Relaxed structures: Cd3ZnS2Te2

In Cd3ZnS2Te2, every Cd atom was replaced by Be, Hg or Pb. Each began in the structure of Cd3ZnS2Te2, and the atoms and the lattice relaxed within its symmetry.

Cd3ZnS2Te2 (P3m1), relaxed in PBEsol (GPAW):
{"group": "P3m1", "cell": {"a": 4.265, "c": 13.997}, "sites": [["Cd", "1a", 0, 0, 0.7651], ["Cd", "1c", "2/3", "1/3", 0.4806], ["Cd", "1c", "2/3", "1/3", 0.997], ["S", "1a", 0, 0, 0.4279], ["S", "1a", 0, 0, 0.944], ["Te", "1c", "2/3", "1/3", 0.1973], ["Te", "1c", "2/3", "1/3", 0.6802], ["Zn", "1a", 0, 0, 0.2619]]}

Hg3ZnS2Te2 (P3m1), held on the lattice of Cd3ZnS2Te2, relaxed in PBEsol (GPAW):
{"group": "P3m1", "cell": {"a": 4.265, "c": 13.996}, "sites": [["Hg", "1a", 0, 0, 0.7655], ["Hg", "1c", "2/3", "1/3", 0.0003], ["Hg", "1c", "2/3", "1/3", 0.4807], ["S", "1a", 0, 0, 0.4253], ["S", "1a", 0, 0, 0.9439], ["Te", "1c", "2/3", "1/3", 0.1987], ["Te", "1c", "2/3", "1/3", 0.679], ["Zn", "1a", 0, 0, 0.2606]]}
